Relaxed structures from a DFT study of Cr on Zr's site in Pb2ZrTiO6 (R3m)

They can include metastable forms and reference structures, such as a clean host or a free molecule. Learned potentials proposed many of the starting structures, and made any amorphous part.

A periodic cell (78 O, 26 Pb, 13 Ti and 13 Zr atoms), relaxed in r2SCAN:
130
Lattice="11.4679 -3.3105 4.7477 8.6009 1.6552 -9.4954 2.867 8.2762 9.4954" pbc="T T T"
O 9.925 2.455 -7.607
Ti 8.61 1.686 -6.24
O 7.16 0.821 -5.323
O 10.023 0.826 -5.309
O 12.887 0.823 -5.317
O 15.751 0.805 -5.306
O 8.581 3.314 -5.304
Pb 11.495 3.329 -4.779
Zr 11.482 0.005 -3.867
Zr 17.202 0.03 -3.87
Zr 8.602 4.963 -3.862
O 13.003 -0.852 -2.861
O 15.711 -0.936 -2.88
O 18.684 -0.939 -2.875
O 5.71 1.777 -2.875
O 11.463 1.767 -2.87
O 7.071 4.113 -2.864
O 10.142 4.119 -2.865
O 12.83 4.092 -2.87
O 17.202 1.751 -2.843
Pb 8.622 1.596 -2.433
Pb 14.324 1.698 -2.428
Pb 11.434 6.605 -2.425
Ti 14.332 -1.642 -1.493
Ti 5.737 3.297 -1.495
Ti 11.457 3.308 -1.495
Ti 17.196 3.32 -1.49
O 2.858 0.006 -0.561
O 8.614 0.011 -0.575
O 14.359 0.01 -0.568
O 4.287 2.49 -0.569
O 7.165 2.491 -0.566
O 10.034 2.49 -0.568
O 12.917 2.496 -0.577
O 15.771 2.496 -0.558
O 18.647 2.509 -0.56
O 11.479 4.971 -0.564
O 17.215 4.987 -0.576
O 12.91 7.434 -0.564
O 10.04 7.455 -0.564
Pb 5.718 -0.039 -0.021
Pb 11.444 -0.033 -0.013
Pb 17.19 0.031 -0.026
Pb 8.583 4.924 -0.016
Pb 14.291 4.961 -0.025
Zr 2.862 1.647 0.891
Zr 8.592 1.632 0.882
Zr 14.316 1.651 0.889
Zr 11.443 6.616 0.892
Zr 17.187 6.611 0.888
O 11.464 -1.556 1.884
O 4.385 0.778 1.88
O 7.072 0.788 1.892
O 10.116 0.777 1.882
O 12.805 0.785 1.888
O 15.856 0.816 1.882
O 2.878 3.411 1.879
O 8.604 3.397 1.865
O 14.327 3.42 1.874
O 20.079 3.414 1.882
O 7.234 5.717 1.889
O 9.942 5.732 1.898
O 18.724 5.748 1.876
O 12.991 5.765 1.876
O 15.672 5.758 1.887
O 11.503 8.368 1.879
Pb 8.589 -1.682 2.322
Pb 14.372 -1.702 2.324
Pb 5.762 3.265 2.318
Pb 11.423 3.281 2.322
Pb 17.179 3.266 2.32
Pb 14.267 8.224 2.312
Pb 8.614 8.409 2.301
Ti 5.714 -0.014 3.257
Ti 11.478 -0.01 3.259
Ti 8.596 4.997 3.257
Ti 14.333 4.951 3.252
Ti 20.057 4.961 3.254
O 10.033 -0.844 4.187
O 12.898 -0.823 4.194
O 5.712 1.651 4.186
O 11.449 1.655 4.183
O 17.195 1.66 4.185
O 4.301 4.144 4.187
O 7.169 4.105 4.169
O 10.013 4.106 4.181
O 12.886 4.139 4.178
O 15.757 4.128 4.179
O 18.623 4.15 4.193
O 8.573 6.6 4.223
O 14.309 6.622 4.187
O 20.062 6.617 4.175
Pb 14.341 1.636 4.719
Pb 8.623 1.704 4.713
Pb 5.77 6.641 4.724
Pb 17.22 6.611 4.718
Pb 11.497 6.651 4.723
Zr 5.746 3.322 5.628
Zr 11.476 3.335 5.627
Zr 17.207 3.304 5.634
Zr 8.61 8.285 5.624
O 7.26 2.434 6.63
O 9.957 2.425 6.619
O 12.957 2.404 6.629
O 15.653 2.462 6.622
O 5.779 5.079 6.625
O 11.463 5.082 6.629
O 17.149 5.057 6.631
O 4.384 7.394 6.633
O 7.069 7.449 6.631
O 10.124 7.43 6.636
O 12.808 7.431 6.625
Pb 11.492 0.1 7.062
Pb 14.4 4.941 7.06
Pb 8.596 4.983 7.072
Ti 14.35 1.66 8.001
Ti 5.717 6.614 8.002
Ti 11.475 6.601 8.003
O 12.906 0.827 8.928
O 14.338 3.324 8.92
O 7.183 5.82 8.926
O 10.039 5.805 8.934
O 12.913 5.816 8.934
O 15.769 5.803 8.934
O 18.636 5.792 8.919
Pb 11.453 3.308 9.472
Zr 14.334 4.957 10.385
O 12.812 4.091 11.376
O 8.615 6.721 11.375
Pb 14.321 4.964 14.217

A periodic cell (1 Cr, 78 O, 26 Pb, 13 Ti and 12 Zr atoms, atomic moments summing to 1.8 μB), relaxed in r2SCAN:
130
Lattice="11.4679 -3.3105 4.7477 8.6009 1.6552 -9.4954 2.867 8.2762 9.4954" pbc="T T T"
O 9.969 2.42 -7.623
Ti 8.621 1.673 -6.241
O 7.168 0.837 -5.327
O 10.038 0.804 -5.32
O 12.911 0.837 -5.299
O 15.788 0.846 -5.322
O 8.619 3.311 -5.328
Pb 11.487 3.32 -4.756
Zr 11.496 -0.017 -3.853
Zr 17.231 0.04 -3.909
Zr 8.606 4.951 -3.865
O 13.021 -0.885 -2.864
O 15.742 -0.913 -2.876
O 18.714 -0.914 -2.886
O 5.706 1.748 -2.86
O 11.465 1.742 -2.858
O 17.192 1.757 -2.858
O 7.081 4.071 -2.858
O 10.128 4.079 -2.864
O 12.841 4.063 -2.873
Pb 8.621 1.628 -2.39
Pb 14.383 1.695 -2.425
Pb 11.459 6.623 -2.435
Ti 14.32 -1.643 -1.483
Ti 5.765 3.309 -1.485
Ti 11.47 3.286 -1.486
Ti 17.212 3.315 -1.504
O 2.83 0.002 -0.566
O 14.349 -0.001 -0.561
O 4.315 2.452 -0.563
O 12.906 2.466 -0.574
O 15.769 2.474 -0.555
O 18.64 2.482 -0.565
O 11.471 4.953 -0.577
O 17.211 4.976 -0.572
O 10.042 7.442 -0.571
O 12.895 7.439 -0.575
O 8.564 0.044 -0.537
O 7.189 2.421 -0.547
O 10.027 2.462 -0.523
Pb 11.412 0.075 -0.055
Pb 8.651 4.844 -0.064
Pb 17.185 0.026 -0.025
Pb 5.925 0.079 -0.049
Pb 14.357 4.989 -0.03
Cr 8.645 1.653 0.802
Zr 2.926 1.639 0.909
Zr 14.339 1.656 0.902
Zr 11.446 6.597 0.878
O 9.914 0.804 1.713
O 8.528 3.19 1.701
O 7.197 0.832 1.797
O 11.419 -1.498 1.862
O 15.831 0.749 1.901
O 4.446 0.793 1.894
O 12.726 0.836 1.854
O 2.85 3.411 1.883
O 14.323 3.418 1.878
O 20.072 3.387 1.873
O 7.283 5.639 1.867
O 9.959 5.613 1.855
O 15.703 5.748 1.883
O 18.693 5.685 1.877
O 13.008 5.78 1.867
O 11.489 8.355 1.871
Pb 8.599 -1.371 2.228
Pb 6.02 3.132 2.219
Pb 14.474 -1.726 2.312
Pb 11.454 3.295 2.295
Pb 17.274 3.389 2.315
Pb 14.27 8.218 2.313
Pb 8.594 8.494 2.27
Ti 5.703 -0.031 3.264
Ti 11.561 -0.031 3.273
Ti 14.353 4.947 3.255
Ti 8.61 5.05 3.275
Ti 20.09 5.008 3.254
O 10.027 -0.788 4.147
O 11.418 1.657 4.138
O 7.212 4.078 4.148
O 10.014 4.084 4.133
O 12.911 -0.804 4.208
O 5.771 1.648 4.172
O 17.21 1.626 4.204
O 12.894 4.138 4.16
O 15.773 4.129 4.19
O 18.625 4.138 4.177
O 4.282 4.163 4.232
O 8.619 6.598 4.218
O 14.323 6.623 4.181
O 20.058 6.588 4.222
Pb 8.633 1.685 4.669
Pb 14.376 1.671 4.745
Pb 5.677 6.638 4.735
Pb 17.263 6.577 4.726
Pb 11.512 6.658 4.728
Zr 5.749 3.309 5.604
Zr 11.464 3.327 5.611
Zr 17.256 3.276 5.641
Zr 8.617 8.284 5.625
O 7.256 2.443 6.64
O 9.952 2.437 6.623
O 12.964 2.433 6.602
O 15.662 2.487 6.626
O 17.24 5.042 6.625
O 5.768 5.075 6.606
O 11.463 5.083 6.621
O 4.362 7.396 6.616
O 10.136 7.43 6.632
O 12.813 7.432 6.636
O 7.058 7.457 6.633
Pb 11.523 0.055 7.064
Pb 8.577 4.942 7.082
Pb 14.374 4.884 7.067
Ti 14.389 1.623 8.003
Ti 5.738 6.618 8.01
Ti 11.476 6.621 8.001
O 12.898 0.833 8.92
O 14.326 3.324 8.92
O 7.147 5.763 8.929
O 10.032 5.816 8.926
O 12.901 5.815 8.932
O 15.788 5.77 8.934
O 18.66 5.81 8.922
Pb 11.485 3.277 9.473
Pb 2.904 8.245 9.47
Zr 8.624 4.996 10.387
Zr 14.312 5.001 10.388
O 12.819 4.066 11.373
O 8.665 6.745 11.383

A periodic cell (1 Cr, 78 O, 26 Pb, 13 Ti and 12 Zr atoms, charge -1, atomic moments summing to 2.7 μB), relaxed in r2SCAN:
130
Lattice="11.4679 -3.3105 4.7477 8.6009 1.6552 -9.4954 2.867 8.2762 9.4954" pbc="T T T"
O 9.951 2.443 -7.618
Ti 8.612 1.661 -6.243
O 7.171 0.807 -5.333
O 10.037 0.816 -5.319
O 12.915 0.853 -5.285
O 15.793 0.866 -5.327
O 8.607 3.3 -5.314
Pb 11.457 3.304 -4.759
Zr 11.482 -0.024 -3.859
Zr 17.214 0.011 -3.903
Zr 8.59 4.948 -3.859
O 13.002 -0.887 -2.858
O 15.706 -0.886 -2.879
O 18.709 -0.914 -2.881
O 5.742 1.75 -2.864
O 11.441 1.741 -2.862
O 17.191 1.749 -2.861
O 7.069 4.083 -2.852
O 10.118 4.078 -2.861
O 12.825 4.056 -2.872
Pb 8.596 1.598 -2.404
Pb 14.374 1.664 -2.416
Pb 11.421 6.627 -2.43
Ti 14.317 -1.646 -1.486
Ti 5.748 3.317 -1.491
Ti 11.46 3.285 -1.492
Ti 17.205 3.312 -1.503
O 2.822 0.005 -0.569
O 14.365 -0.004 -0.56
O 4.304 2.45 -0.576
O 12.899 2.461 -0.57
O 15.77 2.472 -0.56
O 18.641 2.49 -0.566
O 11.466 4.947 -0.564
O 17.192 4.973 -0.574
O 12.903 7.431 -0.573
O 10.057 7.456 -0.573
O 8.601 0.014 -0.528
O 7.177 2.472 -0.522
O 10.026 2.467 -0.522
Pb 17.158 0.014 -0.024
Pb 5.868 0.078 -0.029
Pb 11.348 0.06 -0.023
Pb 8.605 4.827 -0.028
Pb 14.361 4.991 -0.019
Cr 8.604 1.653 0.73
Zr 2.9 1.646 0.902
Zr 14.315 1.668 0.903
Zr 11.445 6.586 0.878
O 7.179 0.829 1.806
O 10.032 0.822 1.805
O 8.611 3.3 1.804
O 11.447 -1.535 1.875
O 15.821 0.737 1.888
O 4.437 0.803 1.881
O 12.772 0.803 1.874
O 2.854 3.417 1.873
O 14.368 3.427 1.884
O 20.097 3.388 1.868
O 7.247 5.676 1.88
O 9.94 5.698 1.876
O 18.694 5.675 1.876
O 13.03 5.807 1.879
O 15.711 5.769 1.868
O 11.5 8.357 1.863
Pb 8.604 -1.277 2.205
Pb 6.058 3.12 2.21
Pb 11.135 3.122 2.203
Pb 14.391 -1.667 2.321
Pb 17.228 3.41 2.32
Pb 14.27 8.171 2.305
Pb 8.599 8.395 2.287
Ti 5.699 -0.024 3.263
Ti 11.508 -0.014 3.255
Ti 14.299 4.927 3.258
Ti 8.593 5.006 3.26
Ti 20.081 5.01 3.259
O 10.028 -0.802 4.164
O 12.905 -0.803 4.189
O 17.179 1.633 4.203
O 5.769 1.657 4.167
O 11.431 1.658 4.163
O 7.194 4.088 4.169
O 10.018 4.11 4.157
O 18.628 4.13 4.177
O 4.276 4.169 4.234
O 12.943 4.162 4.244
O 15.793 4.158 4.176
O 8.599 6.598 4.208
O 14.337 6.639 4.174
O 20.051 6.578 4.234
Pb 8.593 1.668 4.697
Pb 14.332 1.673 4.74
Pb 5.689 6.625 4.732
Pb 11.488 6.631 4.722
Pb 17.235 6.57 4.721
Zr 5.722 3.307 5.606
Zr 11.457 3.324 5.601
Zr 17.225 3.283 5.63
Zr 8.599 8.278 5.628
O 7.244 2.434 6.633
O 9.942 2.439 6.624
O 12.939 2.415 6.616
O 15.631 2.508 6.624
O 5.779 5.063 6.614
O 11.455 5.081 6.623
O 17.234 5.052 6.617
O 4.358 7.373 6.616
O 7.056 7.442 6.628
O 10.135 7.435 6.634
O 12.801 7.427 6.63
Pb 11.493 0.048 7.064
Pb 8.552 4.939 7.077
Pb 14.366 4.874 7.064
Ti 14.374 1.615 8.002
Ti 5.727 6.623 8.008
Ti 11.472 6.609 8
O 12.894 0.812 8.919
O 14.304 3.314 8.919
O 7.155 5.782 8.928
O 10.031 5.811 8.924
O 12.905 5.809 8.932
O 15.798 5.75 8.934
O 18.665 5.812 8.915
Pb 11.482 3.272 9.477
Pb 2.885 8.246 9.471
Zr 8.631 4.999 10.384
Zr 14.31 4.982 10.383
O 12.82 4.059 11.373
O 8.65 6.751 11.38

A periodic cell (1 Cr, 78 O, 26 Pb, 13 Ti and 12 Zr atoms, charge +1, atomic moments summing to 0.9 μB), relaxed in r2SCAN:
130
Lattice="11.4679 -3.3105 4.7477 8.6009 1.6552 -9.4954 2.867 8.2762 9.4954" pbc="T T T"
O 10.003 2.417 -7.606
Ti 8.626 1.687 -6.23
O 7.178 0.838 -5.327
O 10.047 0.822 -5.305
O 12.928 0.837 -5.268
O 8.643 3.321 -5.315
Pb 11.431 3.309 -4.747
Zr 17.245 0.037 -3.9
Zr 8.598 4.973 -3.859
Zr 11.495 -0.019 -3.846
O 13.016 -0.883 -2.859
O 15.745 -0.91 -2.871
O 18.733 -0.932 -2.889
O 17.185 1.748 -2.853
O 5.678 1.763 -2.863
O 7.048 4.124 -2.879
O 10.118 4.094 -2.857
O 12.832 4.065 -2.854
O 11.433 1.747 -2.842
Pb 8.646 1.614 -2.371
Pb 14.441 1.678 -2.433
Pb 11.489 6.569 -2.44
Ti 14.354 -1.666 -1.502
Ti 5.769 3.325 -1.492
Ti 11.491 3.267 -1.488
Ti 17.23 3.329 -1.493
O 14.307 -0.001 -0.562
O 4.305 2.479 -0.558
O 7.173 2.51 -0.6
O 12.888 2.469 -0.556
O 15.775 2.467 -0.552
O 18.652 2.49 -0.564
O 11.456 4.944 -0.573
O 17.218 4.979 -0.555
O 12.927 7.403 -0.568
O 10.061 7.464 -0.553
O 2.857 -0.014 -0.544
O 8.581 0.091 -0.504
O 9.968 2.474 -0.508
Pb 11.646 -0.115 -0.141
Pb 5.984 0.051 -0.084
Pb 8.68 4.728 -0.088
Pb 17.178 0.056 -0.028
Pb 14.371 5.033 -0.03
Zr 2.973 1.626 0.924
Cr 8.78 1.557 0.856
Zr 14.331 1.682 0.9
Zr 11.432 6.581 0.876
O 9.974 0.869 1.725
O 7.303 0.953 1.671
O 8.579 3.149 1.676
O 5.874 -1.493 1.875
O 11.431 -1.507 1.86
O 4.529 0.817 1.896
O 12.745 0.804 1.854
O 15.817 0.764 1.877
O 2.863 3.407 1.901
O 14.346 3.423 1.908
O 20.08 3.418 1.892
O 7.295 5.62 1.886
O 9.973 5.604 1.876
O 13.015 5.784 1.871
O 15.711 5.769 1.903
O 18.73 5.753 1.881
O 11.541 8.338 1.884
Pb 6.078 3.111 2.195
Pb 8.623 -1.727 2.302
Pb 14.527 -1.696 2.311
Pb 11.504 3.33 2.323
Pb 17.219 3.359 2.331
Pb 14.172 8.186 2.292
Pb 8.625 8.471 2.288
Ti 5.684 -0.072 3.29
Ti 11.601 -0.058 3.291
Ti 20.091 4.946 3.268
Ti 8.627 5.049 3.288
Ti 14.362 4.957 3.273
O 10.058 -0.808 4.146
O 11.455 1.647 4.144
O 7.216 -0.8 4.16
O 12.928 -0.826 4.241
O 5.835 1.637 4.159
O 17.18 1.675 4.187
O 7.235 4.076 4.161
O 10.038 4.093 4.15
O 12.897 4.157 4.178
O 15.782 4.168 4.221
O 18.62 4.174 4.198
O 8.628 6.603 4.228
O 14.305 6.636 4.196
O 20.067 6.623 4.176
O 4.29 4.171 4.259
Pb 8.616 1.657 4.685
Pb 14.387 1.651 4.748
Pb 17.253 6.541 4.726
Pb 11.52 6.644 4.747
Pb 5.728 6.582 4.751
Zr 5.752 3.277 5.593
Zr 11.463 3.316 5.62
Zr 8.639 8.293 5.635
Zr 17.28 3.252 5.66
O 7.265 2.43 6.646
O 9.962 2.425 6.639
O 12.972 2.433 6.614
O 15.666 2.489 6.638
O 5.813 5.048 6.607
O 17.231 5.037 6.647
O 11.485 5.084 6.647
O 4.385 7.363 6.634
O 7.087 7.444 6.637
O 12.822 7.437 6.668
O 10.149 7.453 6.657
Pb 14.385 4.838 7.049
Pb 11.56 0.073 7.06
Pb 8.55 4.947 7.074
Ti 14.401 1.615 8.014
Ti 5.746 6.623 8.019
Ti 11.502 6.605 8.01
O 12.906 0.839 8.935
O 14.339 3.335 8.928
O 7.167 5.759 8.936
O 10.041 5.836 8.934
O 15.766 5.837 8.949
O 18.663 5.806 8.923
O 12.899 5.822 8.96
Pb 11.493 3.301 9.47
Pb 2.94 8.25 9.483
Zr 8.624 5.007 10.393
Zr 14.349 4.96 10.397
O 12.819 4.109 11.389

A periodic cell (1 Cr, 36 O, 12 Pb, 6 Ti and 5 Zr atoms, charge +2), relaxed in r2SCAN:
60
Lattice="5.7339 -6.621 -4.7477 -2.867 8.2762 -4.7477 5.7339 6.621 4.7477" pbc="T T T"
O 1.627 2.471 -7.564
O 4.523 2.499 -7.642
O 2.991 0.111 -7.538
Ti 2.727 1.592 -6.182
O 5.824 -1.694 -5.303
O 4.353 0.84 -5.309
O 3.013 3.26 -5.274
O 1.398 5.669 -5.266
O 7.168 5.74 -5.337
O 4.393 5.784 -5.215
O 4.506 -4.167 -5.144
Pb 5.584 3.321 -4.839
Zr 5.66 -0.04 -3.899
Zr 2.79 4.937 -3.917
Zr 8.51 5.079 -3.92
O 1.347 9.149 -3.075
O 7.302 -0.949 -2.884
O 4.273 -0.969 -2.784
O 5.842 1.689 -2.81
O 7.187 4.034 -2.82
O 4.433 4.114 -2.824
O 2.883 6.691 -2.841
O 4.278 8.999 -2.765
O 1.486 3.921 -2.702
Pb 5.463 -3.323 -2.587
O 0.141 1.58 -2.559
Pb 8.293 1.839 -2.639
Pb 5.458 6.534 -2.565
Pb -0.1 6.732 -2.47
Pb 2.773 1.757 -2.402
Ti -0.142 3.387 -1.669
Ti 2.826 -1.617 -1.511
Ti 8.536 -1.566 -1.459
Ti 5.668 3.326 -1.469
Ti 2.914 8.233 -1.453
O 1.46 7.421 -0.558
O 2.956 -0.101 -0.501
O 8.74 -0.025 -0.514
O 4.398 2.427 -0.48
O 7.259 2.518 -0.537
O 5.825 4.95 -0.528
O 4.264 7.359 -0.49
O 2.92 9.848 -0.51
O 4.349 12.265 -0.546
O 7.196 7.425 -0.426
Pb 5.51 10.151 -0.415
O 1.797 2.257 -0.28
Pb 5.431 0.098 -0.192
Pb -0.075 0.286 -0.226
Pb 8.397 4.893 -0.116
Pb 2.732 5.029 -0.142
Zr 8.553 1.615 0.846
Zr 5.685 6.637 0.924
Cr 2.796 1.712 1.036
O 2.911 3.116 1.883
O 4.27 5.523 1.875
O 7.218 5.605 1.904
O 4.39 10.667 1.881
O 8.701 3.297 1.957
Pb 5.627 3.438 2.209

A periodic cell (1 Cr, 78 O, 26 Pb, 13 Ti and 12 Zr atoms, charge +2), relaxed in r2SCAN:
130
Lattice="11.4679 -3.3105 4.7477 8.6009 1.6552 -9.4954 2.867 8.2762 9.4954" pbc="T T T"
O 9.984 2.371 -7.627
Ti 8.572 1.67 -6.241
O 7.192 0.792 -5.312
O 10.035 0.788 -5.329
O 12.927 0.802 -5.264
O 15.786 0.863 -5.323
O 8.628 3.301 -5.314
Pb 11.436 3.376 -4.801
Zr 11.423 0.009 -3.876
Zr 17.206 0.032 -3.939
Zr 8.508 4.927 -3.863
O 12.992 -0.892 -2.868
O 18.716 -0.927 -2.883
O 11.474 1.755 -2.873
O 12.886 4.034 -2.919
O 10.185 4.173 -2.9
O 15.768 -0.916 -2.838
O 17.246 1.674 -2.789
O 5.832 1.692 -2.658
O 7.214 4.001 -2.639
Pb 14.225 1.861 -2.544
Pb 11.292 6.575 -2.498
Pb 8.577 1.692 -2.329
Ti 5.572 3.418 -1.668
Ti 14.248 -1.626 -1.502
Ti 11.425 3.341 -1.517
Ti 17.169 3.39 -1.504
O 8.619 -0.064 -0.562
O 2.973 0.022 -0.569
O 15.791 2.404 -0.556
O 10.093 2.511 -0.587
O 12.938 2.523 -0.6
O 11.55 5.011 -0.606
O 10.034 7.452 -0.564
O 14.407 -0.012 -0.537
Pb 16.937 0.247 -0.469
O 4.38 2.439 -0.522
O 18.598 2.437 -0.516
O 17.165 4.927 -0.498
O 12.922 7.514 -0.501
O 7.454 2.293 -0.31
Pb 5.601 0.131 -0.184
Pb 11.184 0.104 -0.158
Pb 8.359 5.016 -0.202
Pb 14.277 4.976 -0.051
Pb 11.457 9.822 -0.021
Zr 14.202 1.656 0.842
Zr 2.878 1.646 0.905
Zr 11.364 6.548 0.875
Cr 8.409 1.748 1.04
O 9.833 0.95 1.579
O 11.337 -1.449 1.828
O 14.346 3.411 1.838
O 5.874 -1.492 1.88
O 4.473 0.806 1.871
O 15.831 0.805 1.892
O 7.268 0.898 1.868
O 12.648 0.876 1.85
O 8.56 3.17 1.859
O 2.87 3.403 1.888
O 20.153 3.38 1.885
O 7.238 5.65 1.861
O 9.925 5.601 1.889
O 15.729 5.717 1.901
O 18.664 5.673 1.88
O 13.004 5.782 1.87
O 11.525 8.319 1.874
Pb 17.064 3.554 2.2
Pb 14.08 8.212 2.241
Pb 14.363 -1.843 2.278
Pb 8.559 -1.651 2.272
Pb 11.401 3.263 2.297
Pb 5.575 3.432 2.273
Pb 8.453 8.466 2.251
Ti 14.284 4.967 3.249
Ti 20.036 4.969 3.23
Ti 11.549 -0.071 3.268
Ti 5.635 -0.031 3.286
Ti 8.567 5.079 3.278
O 10.012 -0.794 4.126
O 11.397 1.632 4.135
O 12.884 4.086 4.14
O 12.921 -0.841 4.179
O 5.77 1.637 4.175
O 4.256 4.126 4.196
O 7.166 4.11 4.155
O 9.974 4.092 4.179
O 15.763 4.106 4.177
O 18.67 4.053 4.182
O 8.57 6.607 4.231
O 14.323 6.583 4.205
O 20.035 6.602 4.166
O 17.274 1.562 4.272
Pb 8.529 1.675 4.684
Pb 14.301 1.687 4.74
Pb 11.435 6.633 4.713
Pb 17.158 6.647 4.73
Pb 5.714 6.751 4.712
Zr 11.401 3.289 5.593
Zr 17.169 3.314 5.616
Zr 5.742 3.37 5.586
Zr 8.626 8.398 5.608
O 7.225 2.383 6.638
O 12.98 2.435 6.601
O 15.688 2.409 6.644
O 11.523 5.025 6.591
O 17.282 5.048 6.633
O 5.722 5.108 6.638
O 10.056 7.297 6.62
O 12.797 7.388 6.623
O 7.095 7.459 6.605
O 9.954 2.383 6.676
O 4.4 7.535 6.662
Pb 14.17 4.946 7.029
Pb 8.604 5.165 7.004
Pb 11.398 0.041 7.069
Ti 14.273 1.677 8.025
Ti 5.685 6.573 7.997
Ti 11.432 6.634 7.998
O 12.87 0.831 8.928
O 10.05 5.7 8.915
O 7.199 5.839 8.922
O 12.914 5.781 8.895
O 18.642 5.809 8.945
O 14.3 3.316 8.957
O 15.791 5.77 8.951
Pb 11.424 3.32 9.451
Zr 14.289 5.021 10.374
Zr 8.581 5.052 10.37
O 12.78 4.129 11.369

A periodic cell (1 Cr, 36 O, 12 Pb, 6 Ti and 5 Zr atoms, atomic moments summing to 1.8 μB), relaxed in r2SCAN:
60
Lattice="5.7339 -6.621 -4.7477 -2.867 8.2762 -4.7477 5.7339 6.621 4.7477" pbc="T T T"
O 4.379 2.58 -7.78
Ti 2.804 1.574 -6.206
O 5.75 -1.662 -5.328
O 4.343 0.849 -5.349
O 2.934 3.287 -5.319
O 7.133 5.748 -5.273
O 4.32 5.778 -5.302
O 1.39 5.786 -5.24
Pb 5.787 3.221 -4.865
Pb 0.017 3.311 -4.756
Zr 5.755 -0.049 -3.878
Zr 2.874 4.931 -3.916
Zr 8.628 4.952 -3.895
O 1.403 9.182 -3.02
O 7.264 -0.918 -2.874
O 4.206 -0.846 -2.852
O 5.745 1.753 -2.863
O 1.363 4.055 -2.87
O 2.841 6.738 -2.882
O 8.684 6.74 -2.877
O 4.155 9.095 -2.861
O 7.097 4.132 -2.821
O 4.423 4.168 -2.829
O 7.34 9.068 -2.848
Pb 6.058 -3.493 -2.554
Pb 5.737 6.307 -2.51
Pb 2.813 11.449 -2.47
Pb 2.824 1.525 -2.408
Pb 8.637 1.67 -2.408
Pb 0.029 6.642 -2.45
Ti 2.906 -1.703 -1.486
Ti 8.633 -1.645 -1.48
Ti 5.711 3.22 -1.484
Ti 0.028 3.282 -1.493
Ti 2.958 8.196 -1.475
O 1.401 7.512 -0.606
O 2.838 9.912 -0.57
O 4.303 12.403 -0.551
O 2.861 0.014 -0.521
O 8.598 -0.018 -0.548
O 7.157 2.448 -0.548
O 1.467 2.48 -0.526
O 4.245 2.469 -0.518
O 10.029 2.483 -0.546
O 5.751 4.931 -0.538
O 4.293 7.44 -0.515
O 7.209 7.416 -0.504
Pb 0.181 -0.013 -0.059
Pb 5.68 -0.027 -0.054
Pb 2.873 4.743 -0.035
Pb 8.601 4.882 -0.005
Cr 2.922 1.599 0.822
Zr 8.648 1.598 0.926
Zr 5.717 6.553 0.901
O 2.826 3.273 1.812
O 8.558 3.392 1.884
O 4.224 5.669 1.915
O 7.263 5.773 1.915
O 5.747 8.33 1.911
O 4.388 10.656 1.873

A periodic cell (1 Cr, 36 O, 12 Pb, 6 Ti and 5 Zr atoms, atomic moments summing to 1.8 μB), relaxed in r2SCAN:
60
Lattice="5.7339 -6.621 -4.7477 -2.867 8.2762 -4.7477 5.7339 6.621 4.7477" pbc="T T T"
O 4.409 2.659 -7.779
O 2.992 0.181 -7.593
O 1.595 2.516 -7.559
Ti 2.728 1.619 -6.212
O 5.585 -1.602 -5.315
O 4.34 0.967 -5.345
O 2.982 3.348 -5.321
O 4.327 5.822 -5.271
O 7.147 5.832 -5.297
O 1.429 5.904 -5.262
Pb 5.556 3.207 -4.902
Pb 3.011 -1.785 -4.845
Zr 5.779 -0.006 -3.885
Zr 2.763 4.951 -3.928
Zr 8.502 5.005 -3.884
O 1.444 9.247 -2.987
O 4.152 -0.726 -2.879
O 2.899 6.773 -2.874
O 7.198 -0.909 -2.834
O 5.628 1.802 -2.843
O 1.275 4.117 -2.845
O 4.351 4.225 -2.848
O 4.165 9.138 -2.831
O 7.042 4.2 -2.74
Pb 6.051 -3.452 -2.591
Pb 5.513 6.364 -2.538
Pb -0.148 6.631 -2.484
Pb 2.96 1.487 -2.43
Pb 8.753 1.636 -2.438
Ti 2.86 -1.711 -1.522
Ti 8.596 -1.599 -1.476
Ti 0.036 3.313 -1.511
Ti 5.746 3.278 -1.494
Ti 2.89 8.244 -1.466
O 1.392 7.547 -0.573
O 2.882 9.98 -0.554
O 8.567 0.041 -0.533
O 2.872 0.099 -0.491
O 1.372 2.547 -0.492
O 4.174 2.538 -0.503
O 7.075 2.524 -0.478
O 9.933 2.59 -0.538
O 5.591 4.993 -0.512
O 4.263 7.524 -0.506
O 7.176 7.494 -0.454
O 4.339 12.484 -0.469
Pb 0.287 0.031 -0.11
Pb 5.65 -0.046 -0.089
Pb 2.953 4.775 -0.064
Pb 5.538 9.953 -0.042
Cr 2.966 1.65 0.819
Zr 8.623 1.621 0.925
Zr 5.743 6.576 0.901
O 2.893 3.345 1.831
O 8.58 3.46 1.902
O 4.151 5.81 1.903
O 5.566 8.389 1.927
O 4.31 10.753 1.865
O 7.197 5.853 2.033
Pb 5.56 3.16 2.239

A periodic cell (1 Cr, 36 O, 12 Pb, 6 Ti and 5 Zr atoms, charge +1, atomic moments summing to 0.9 μB), relaxed in r2SCAN:
60
Lattice="5.7339 -6.621 -4.7477 -2.867 8.2762 -4.7477 5.7339 6.621 4.7477" pbc="T T T"
O 4.452 2.421 -7.774
O 1.614 2.513 -7.602
Ti 2.79 1.611 -6.188
O 5.725 -1.676 -5.283
O 4.31 0.834 -5.321
O 2.897 3.304 -5.314
O 4.337 5.73 -5.334
O 7.115 5.724 -5.338
O 1.437 5.819 -5.305
Pb 2.907 -1.655 -4.782
Pb 5.743 3.365 -4.822
Pb -0.007 3.324 -4.732
Zr 5.766 0.012 -3.873
Zr 2.86 4.977 -3.886
Zr 8.594 5.039 -3.902
O 1.305 9.048 -3.025
O 7.254 -1.01 -2.884
O 1.348 4.062 -2.854
O 2.863 6.759 -2.88
O 8.611 6.769 -2.861
O 4.131 9.136 -2.855
O 4.224 -0.849 -2.848
O 5.746 1.761 -2.843
O 4.387 4.148 -2.829
O 7.092 4.128 -2.845
Pb 8.656 1.913 -2.47
Pb 5.729 6.41 -2.456
Pb -0.019 6.793 -2.462
Pb 5.716 -3.299 -2.436
Pb 2.863 1.651 -2.383
Ti 2.879 -1.621 -1.49
Ti 0.035 3.325 -1.463
Ti 5.71 3.25 -1.467
Ti 2.939 8.233 -1.462
Ti 8.593 -1.541 -1.442
O 5.707 4.962 -0.555
O 1.431 7.436 -0.586
O 2.82 9.912 -0.568
O 4.316 12.413 -0.554
O 8.581 -0.015 -0.485
O 2.856 0.076 -0.542
O 1.421 2.417 -0.527
O 4.306 2.404 -0.516
O 7.177 2.508 -0.533
O 10.02 2.49 -0.539
O 4.278 7.431 -0.521
O 7.163 7.44 -0.512
Pb 5.666 0.081 -0.062
Pb 0.111 0.155 -0.067
Pb 2.847 4.917 -0.076
Cr 2.885 1.617 0.879
Zr 8.616 1.647 0.922
Zr 5.704 6.571 0.923
O 2.857 3.097 1.633
O 8.613 3.427 1.903
O 4.188 5.595 1.873
O 7.239 5.736 1.917
O 5.686 8.336 1.906
O 4.316 10.643 1.88
Pb 5.781 3.298 2.31
